Relaxed structures: Ca2Nb2O7

In Ca2Nb2O7, a fraction x of the Nb atoms was replaced by Ta. Every composition used one cell of 11 atoms with 2 of these sites, and the atoms and the lattice relaxed.

Ca2TaNbO7 (Cm), relaxed in PBEsol (doubtful: two programs disagree under PBEsol):
{"group": "Cm", "cell": {"a": 6.702, "b": 9.66, "c": 5.481, "beta": 100.76}, "sites": [["Ca", "4b", 0.4994, 0.1873, 0.0002], ["Nb", "2a", 0.247, 0.5, 0.6094], ["O", "2a", 0.0007, 0, 0.498], ["O", "2a", 0.0636, 0.5, 0.2928], ["O", "2a", 0.4325, 0, 0.7107], ["O", "4b", 0.227, 0.1602, 0.2041], ["O", "4b", 0.2729, 0.3417, 0.7952], ["Ta", "2a", 0.2575, 0, 0.3901]]}

Ca2TaNbO7 (Cm), relaxed in r2SCAN+D3(BJ):
{"group": "Cm", "cell": {"a": 6.747, "b": 9.602, "c": 5.475, "beta": 100.72}, "sites": [["Ca", "4b", 0.4995, 0.1883, 0.0003], ["Nb", "2a", 0.2478, 0.5, 0.6062], ["O", "2a", 0.0009, 0, 0.4973], ["O", "2a", 0.064, 0.5, 0.2926], ["O", "2a", 0.4311, 0, 0.7112], ["O", "4b", 0.229, 0.1611, 0.2078], ["O", "4b", 0.2711, 0.3408, 0.7919], ["Ta", "2a", 0.257, 0, 0.3929]]}

Ca2Ta2O7 (C2/m), relaxed in r2SCAN+D3(BJ):
{"group": "C2/m", "cell": {"a": 6.707, "b": 9.633, "c": 5.496, "beta": 100.56}, "sites": [["Ca", "4g", 0, 0.3118, 0], ["O", "2c", 0, 0, 0.5], ["O", "4i", 0.0653, 0.5, 0.2919], ["O", "8j", 0.2273, 0.1599, 0.2067], ["Ta", "4i", 0.2446, 0.5, 0.6082]]}
